Relaxed structures: Ga2AlN3

In Ga2AlN3, one Al atom in 6 was replaced by Mn or Cd. All runs used one cell of 36 atoms, in which the atoms and the lattice relaxed.

Ga2AlN3 (Cc), relaxed in r2SCAN:
{"group": "Cc", "cell": {"a": 9.466, "b": 5.467, "c": 6.017, "beta": 121.63}, "sites": [["Al", "4a", 0.4169, 0.0819, 0.0015], ["Ga", "4a", 0.084, 0.0839, 0.9995], ["Ga", "4a", 0.2504, 0.4154, 0.5031], ["N", "4a", 0.1202, 0.4198, 0.1229], ["N", "4a", 0.2969, 0.0785, 0.6298], ["N", "4a", 0.4566, 0.4091, 0.1182]]}

Mn substituting for Al in Ga2AlN3 (Cc), 1 in 6, spin-polarized, relaxed in r2SCAN:
36
Lattice="-3.1796 -0.0038 5.1426 6.3004 -0.0371 5.1064 -4.7689 8.2572 -0.0057" pbc="T T T"
N -2.348 3.195 1.933
N -3.991 5.945 1.904
N -0.807 0.494 1.952
Al -0.807 2.293 2.545
Ga -3.989 7.793 2.549
Ga -2.394 5.03 2.57
N 2.332 2.238 4.498
N -3.951 2.292 4.502
N -0.856 2.308 4.453
N -2.414 4.974 4.519
N 0.798 5.031 4.496
N -5.593 5.069 4.48
N -7.174 7.75 4.522
N -3.98 7.8 4.502
N -0.918 7.753 4.491
Al 2.336 0.443 5.091
Ga 5.49 0.417 5.1
Ga -0.819 0.467 5.115
Al -2.404 3.182 5.119
Ga 0.753 3.191 5.124
Ga 3.926 3.184 5.091
Ga -0.824 5.916 5.119
Al 2.342 5.925 5.101
Ga -3.981 5.954 5.134
N 2.367 0.443 6.961
N -2.446 3.167 7.022
N -0.834 0.495 7.068
N 0.754 3.236 7.078
N -3.957 5.913 7.094
N -0.783 5.907 7.067
Ga -0.841 2.304 7.694
Ga 2.337 2.257 7.654
Ga -2.383 4.992 7.692
Al 0.766 5.026 7.678
Mn -4.009 7.775 7.68
Ga -0.859 7.757 7.664

Mn substituting for Al in Ga2AlN3 (Cc), 1 in 6, spin-polarized, relaxed in PBEsol:
36
Lattice="-3.1605 -0.0088 5.1446 6.3088 -0.0168 5.1371 -4.7416 8.2371 -0.0145" pbc="T T T"
N -2.336 3.185 1.932
N -3.976 5.925 1.894
N -0.792 0.492 1.964
Ga -3.944 7.767 2.542
Al -0.79 2.291 2.554
Ga -2.383 5.02 2.573
N 2.355 2.24 4.512
N -3.92 2.288 4.508
N -0.828 2.308 4.462
N -5.561 5.048 4.471
N -2.383 4.976 4.524
N 0.818 5.031 4.509
N -7.124 7.73 4.513
N -3.926 7.782 4.492
N -0.845 7.761 4.518
Al 2.358 0.446 5.115
Ga 5.509 0.441 5.143
Ga -0.794 0.463 5.108
Al -2.374 3.183 5.129
Ga 0.776 3.192 5.138
Ga 3.942 3.194 5.119
Ga -3.958 5.942 5.136
Ga -0.796 5.923 5.135
Al 2.364 5.928 5.12
N 2.361 0.452 7.008
N -2.409 3.165 7.036
N -0.786 0.47 7.055
N 0.781 3.233 7.093
N -3.949 5.92 7.093
N -0.762 5.906 7.085
Ga -0.804 2.288 7.707
Ga 2.362 2.271 7.694
Ga -2.364 4.996 7.707
Al 0.789 5.025 7.698
Mn -3.95 7.77 7.698
Ga -0.814 7.753 7.691

Mn substituting for Al in Ga2AlN3 (Cc), 1 in 6, spin-polarized, relaxed in HSE06:
36
Lattice="-3.1832 -0.0027 5.1357 6.2984 -0.038 5.0938 -4.7714 8.2622 -0.0021" pbc="T T T"
N -0.81 0.495 1.948
N -2.349 3.197 1.932
N -3.991 5.951 1.906
Al -0.81 2.294 2.54
Ga -3.996 7.8 2.549
Ga -2.394 5.03 2.566
N -0.859 2.308 4.449
N 2.328 2.24 4.492
N -3.956 2.293 4.497
N -2.418 4.976 4.514
N 0.795 5.033 4.49
N -5.597 5.073 4.479
N -7.182 7.757 4.521
N -3.988 7.804 4.501
N -0.928 7.754 4.478
Al 2.333 0.443 5.08
Ga 5.485 0.417 5.086
Ga -0.823 0.468 5.107
Al -2.409 3.183 5.11
Ga 0.75 3.194 5.115
Ga 3.925 3.185 5.078
Ga -0.827 5.918 5.108
Al 2.338 5.928 5.09
Ga -3.984 5.956 5.128
N 2.362 0.444 6.947
N -2.45 3.169 7.014
N -0.837 0.499 7.064
N 0.75 3.239 7.068
N -3.959 5.916 7.088
N -0.787 5.912 7.056
Ga 2.336 2.258 7.636
Ga -0.866 7.762 7.649
Ga -0.846 2.31 7.683
Ga -2.385 4.994 7.678
Al 0.761 5.03 7.663
Mn -4.024 7.779 7.664

Cd substituting for Al in Ga2AlN3 (Cc), 1 in 6, spin-polarized, relaxed in r2SCAN:
36
Lattice="-3.1721 0.0002 5.178 6.3569 0.0028 5.1859 -4.7622 8.2623 -0.0022" pbc="T T T"
N -2.343 3.191 1.94
N -4.003 5.944 1.913
N -0.783 0.512 2.014
Al -0.784 2.317 2.577
Ga -2.398 5.021 2.578
Ga -3.978 7.795 2.589
N -0.82 2.345 4.484
N 2.382 2.264 4.538
N -2.365 5.003 4.534
N -5.597 5.065 4.486
N -7.158 7.753 4.54
N -3.925 2.314 4.556
N 0.836 5.065 4.559
N -3.92 7.82 4.561
N -0.808 7.816 4.775
Ga -0.812 0.483 5.112
Ga -3.967 5.94 5.138
Al 2.393 0.48 5.187
Ga 5.577 0.469 5.237
Al -2.371 3.213 5.167
Ga 0.795 3.213 5.181
Ga 3.975 3.219 5.168
Ga -0.785 5.95 5.214
Al 2.391 5.964 5.169
N -0.954 0.566 7.024
N 2.531 0.573 7.048
N -2.409 3.196 7.081
N -3.962 5.771 7.05
N 0.803 3.258 7.15
N -0.754 5.931 7.17
Ga -0.804 2.326 7.759
Ga 2.406 2.326 7.784
Ga -2.359 5.017 7.779
Al 0.803 5.053 7.765
Cd -3.973 7.801 7.798
Ga -0.778 7.799 7.762

Cd substituting for Al in Ga2AlN3 (Cc), 1 in 6, spin-polarized, relaxed in PBEsol:
36
Lattice="-3.1716 -0.001 5.1771 6.3587 0.0032 5.1867 -4.7615 8.2632 -0.0041" pbc="T T T"
N -2.346 3.193 1.94
N -3.999 5.946 1.911
N -0.783 0.508 2.01
Al -0.782 2.317 2.576
Ga -2.395 5.024 2.577
Ga -3.974 7.795 2.587
N -0.817 2.342 4.486
N 2.383 2.268 4.538
N -2.365 5.008 4.533
N -5.593 5.063 4.486
N -7.156 7.757 4.536
N -3.927 2.312 4.556
N 0.835 5.064 4.558
N -3.923 7.819 4.555
N -0.804 7.816 4.763
Ga -0.81 0.482 5.116
Ga -3.967 5.942 5.139
Al 2.392 0.48 5.185
Ga 5.579 0.47 5.235
Al -2.37 3.214 5.167
Ga 0.796 3.213 5.181
Ga 3.976 3.219 5.17
Ga -0.785 5.951 5.211
Al 2.394 5.966 5.168
N -0.945 0.56 7.028
N 2.528 0.567 7.052
N -2.404 3.198 7.082
N 0.805 3.254 7.148
N -3.961 5.778 7.052
N -0.754 5.934 7.168
Ga -0.802 2.322 7.759
Ga 2.407 2.322 7.784
Ga -2.36 5.019 7.778
Al 0.807 5.053 7.763
Cd -3.968 7.8 7.789
Ga -0.777 7.801 7.761
